Relaxed structures from a DFT study of interstitial Mn in Si3N4 (P31c)

They can include metastable forms and reference structures, such as a clean host or a free molecule. Learned potentials proposed many of the starting structures, and made any amorphous part.

A periodic cell (MnN48Si36, charge -3, net moment 2 μB), relaxed in HSE06:
85
Lattice="3.8763 -6.7139 5.6197 -7.7525 0 5.6197 -3.8763 -6.7139 -5.6197" pbc="T T T"
N -3.947 -6.725 -3.963
N -2.682 -8.853 -2.603
N -6.382 -6.638 -2.613
N -2.688 -4.604 -2.578
N -5.039 -9.348 -1.352
N -1.705 -11.138 -1.258
N -5.569 -4.367 -1.312
N -1.188 -2.664 -1.286
Si -3.587 -8.415 -1.16
N -3.893 -6.714 -1.185
N -8.771 -6.479 -1.242
N -1.03 -6.405 -1.231
Si -5.521 -6.093 -1.193
Si -2.556 -5.607 -1.172
Si -1.341 -9.998 0.014
Si -6.071 -9.615 0.034
Si -0.234 -7.288 0.008
Si -5.236 -3.278 -0.004
Si -2.333 -2.903 -0.018
Si -7.913 -7.217 0.068
N -2.564 -8.796 0.161
N -6.321 -6.607 0.199
N -2.684 -4.581 0.212
N -5.063 -8.98 1.256
N -1.214 -10.826 1.537
N -1.038 -7.041 1.542
N -8.931 -6.94 1.465
N -5.01 -4.059 1.521
N -1.718 -2.317 1.513
Si -10.371 -7.837 1.609
Si -2.632 -7.838 1.622
N -3.9 -6.706 1.647
Si -3.589 -5.042 1.633
Si 0.265 -11.739 1.66
Si -5.674 -7.342 1.699
Si -1.693 -0.574 1.65
Mn -7.656 -8.706 2.212
N -3.995 -11.125 2.533
N -7.818 -4.582 2.515
N 0.006 -4.494 2.476
Si -5.576 -9.942 2.745
Si -4.186 -12.794 2.827
Si -2.414 -10.532 2.798
Si -7.857 -6.404 2.843
Si -0.226 -6.185 2.797
Si -6.187 -4.095 2.837
Si 1.562 -3.832 2.838
Si -9.103 -3.514 2.806
Si -1.357 -3.458 2.77
N -2.659 -8.829 3.028
N 1.424 -6.703 3.017
N -6.065 -6.122 2.98
N -2.619 -4.617 3.012
N -6.588 -2.26 3.009
N -6.45 -11.541 3.064
N -1.008 -6.404 4.341
N -5.03 -9.335 4.383
Si -3.572 -8.429 4.444
Si -7.449 -1.784 4.422
Si -6.423 -12.408 4.503
N -3.83 -6.714 4.511
Si 2.245 -6.169 4.452
Si -5.418 -6.035 4.539
Si -2.537 -5.593 4.451
N -5.494 -4.316 4.473
N -0.013 -8.949 5.288
N -7.736 -8.98 5.354
N -3.799 -2.214 5.439
Si -6.165 -9.636 5.628
Si -0.252 -7.277 5.635
Si -5.188 -3.199 5.708
N -6.59 -11.323 5.846
N -2.625 -8.833 5.827
N -6.322 -6.755 5.833
N 1.39 -6.751 5.826
N -2.637 -4.592 5.84
N -6.55 -2.149 5.842
N -5.575 -9.064 7.171
N -1.048 -7.047 7.168
N -4.985 -4.057 7.232
Si -2.573 -7.904 7.292
Si -5.499 -7.331 7.257
N -3.881 -6.748 7.271
Si -3.51 -5.024 7.299
N -3.898 -6.793 10.111

A periodic cell (MnN48Si36, charge -1, net moment 4 μB), relaxed in HSE06:
85
Lattice="3.8763 -6.7139 5.6197 -7.7525 0 5.6197 -3.8763 -6.7139 -5.6197" pbc="T T T"
N -3.899 -6.712 -3.96
N -2.693 -8.873 -2.591
N -6.409 -6.606 -2.615
N -2.63 -4.608 -2.606
N -1.683 -11.117 -1.302
N -5.053 -9.316 -1.301
N -1.031 -6.392 -1.27
N -5.569 -4.37 -1.293
N -1.168 -2.637 -1.281
Si -3.594 -8.403 -1.16
N -3.902 -6.698 -1.173
N -8.736 -6.504 -1.154
Si -5.552 -6.103 -1.206
Si -2.578 -5.583 -1.169
Si -1.359 -9.988 -0.011
Si -6.12 -9.619 0.047
Si -0.226 -7.265 -0.004
Si -5.234 -3.25 -0.017
Si -2.316 -2.866 -0.005
Si -7.913 -7.312 0.062
N -2.6 -8.797 0.186
N -6.319 -6.686 0.223
N -2.667 -4.553 0.209
N -5.285 -8.921 1.391
N -1.173 -10.787 1.523
N -1.015 -7.037 1.524
N -5.039 -4.072 1.519
N -1.71 -2.288 1.531
Si 0.285 -11.719 1.642
Si -10.348 -7.855 1.642
Si -2.563 -7.832 1.638
Si -5.428 -7.246 1.59
N -8.75 -7.111 1.608
N -3.824 -6.65 1.643
Si -3.554 -4.966 1.64
Si -1.693 -0.538 1.664
N -3.93 -11.097 2.501
N -7.759 -4.471 2.486
N -0.064 -4.489 2.501
Mn -7.691 -9.225 2.695
Si -4.307 -12.746 2.837
Si -2.361 -10.519 2.799
Si -5.463 -10.108 2.803
Si -0.236 -6.181 2.811
Si -7.965 -6.147 2.826
Si 1.498 -3.87 2.791
Si -6.185 -3.804 2.792
Si -9.116 -3.434 2.8
Si -1.385 -3.419 2.809
N -6.171 -11.832 2.993
N -2.632 -8.816 3.03
N -6.319 -6.703 3.003
N 1.416 -6.676 3.012
N -2.654 -4.569 3.04
N -6.571 -2.128 3.014
N -1.037 -6.42 4.332
N -5.568 -4.398 4.318
N -4.995 -9.348 4.384
Si -3.556 -8.42 4.442
N -3.876 -6.71 4.44
Si -5.497 -6.139 4.439
Si 2.242 -6.15 4.446
Si -6.388 -12.443 4.539
Si -2.561 -5.59 4.453
Si -7.453 -1.726 4.451
N -7.75 -8.957 5.235
N -0.002 -8.943 5.288
N -3.849 -2.286 5.42
Si -6.159 -9.613 5.604
Si -0.241 -7.263 5.631
Si -5.239 -3.306 5.629
N -6.576 -11.301 5.826
N -2.621 -8.802 5.837
N -6.341 -6.742 5.811
N 1.404 -6.73 5.822
N -2.622 -4.589 5.835
N -6.508 -2.128 5.834
N -1.025 -7.047 7.149
N -5.15 -4.184 7.124
N -5.6 -9.019 7.156
Si -5.493 -7.264 7.241
Si -2.584 -7.788 7.253
N -3.895 -6.667 7.25
Si -3.473 -4.88 7.346
N -3.902 -6.76 10.135

A periodic cell (MnN48Si36, charge -1, net moment 4 μB), relaxed in DD-RSH-CAM:
85
Lattice="3.8763 -6.7139 5.6197 -7.7525 0 5.6197 -3.8763 -6.7139 -5.6197" pbc="T T T"
N -3.899 -6.709 -3.966
N -2.694 -8.877 -2.599
N -6.403 -6.6 -2.621
N -2.622 -4.616 -2.615
N -1.685 -11.109 -1.303
N -5.056 -9.32 -1.295
N -1.031 -6.396 -1.273
N -5.566 -4.369 -1.288
N -1.169 -2.635 -1.281
Si -3.596 -8.406 -1.164
N -3.901 -6.701 -1.179
N -8.735 -6.501 -1.152
Si -5.551 -6.103 -1.21
Si -2.579 -5.585 -1.175
Si -1.363 -9.987 -0.002
Si -0.225 -7.258 0.003
Si -5.227 -3.25 -0.012
Si -2.314 -2.869 -0.003
Si -6.126 -9.628 0.056
Si -7.915 -7.313 0.058
N -2.601 -8.792 0.183
N -6.316 -6.699 0.214
N -2.676 -4.555 0.2
N -5.306 -8.929 1.406
N -1.174 -10.787 1.527
N -1.018 -7.033 1.525
N -5.039 -4.075 1.522
N -1.709 -2.292 1.534
Si 0.287 -11.717 1.635
Si -10.352 -7.853 1.635
Si -2.565 -7.831 1.637
Si -5.43 -7.252 1.586
N -8.745 -7.115 1.612
N -3.829 -6.654 1.636
Si -3.556 -4.972 1.633
Si -1.692 -0.539 1.659
N -3.929 -11.092 2.523
N -7.759 -4.467 2.498
N -0.073 -4.493 2.515
Si -4.309 -12.742 2.836
Si -2.36 -10.517 2.807
Si -5.457 -10.108 2.835
Mn -7.715 -9.212 2.751
Si -0.237 -6.184 2.814
Si -7.964 -6.137 2.826
Si 1.484 -3.879 2.788
Si -6.185 -3.802 2.792
Si -9.116 -3.432 2.8
Si -1.39 -3.422 2.815
N -6.158 -11.842 2.983
N -2.635 -8.815 3.027
N -6.322 -6.701 2.997
N 1.42 -6.664 3.004
N -2.65 -4.58 3.027
N -6.577 -2.128 3.008
N -1.037 -6.427 4.33
N -5.57 -4.398 4.318
N -4.97 -9.341 4.411
Si -3.544 -8.413 4.447
N -3.876 -6.71 4.431
Si -5.496 -6.141 4.435
Si 2.244 -6.146 4.441
Si -2.561 -5.595 4.441
Si -7.456 -1.721 4.444
Si -6.385 -12.44 4.527
N -7.757 -8.951 5.259
N 0.004 -8.945 5.3
N -3.853 -2.287 5.44
Si -6.157 -9.611 5.6
Si -0.238 -7.267 5.63
Si -5.247 -3.304 5.629
N -6.582 -11.299 5.815
N -2.601 -8.793 5.833
N -6.338 -6.745 5.807
N 1.409 -6.739 5.812
N -2.631 -4.597 5.815
N -6.507 -2.116 5.825
N -1.018 -7.045 7.146
N -5.161 -4.172 7.125
N -5.604 -9.018 7.157
Si -2.576 -7.786 7.25
Si -5.489 -7.264 7.237
N -3.891 -6.671 7.244
Si -3.465 -4.885 7.334
N -3.901 -6.756 10.126
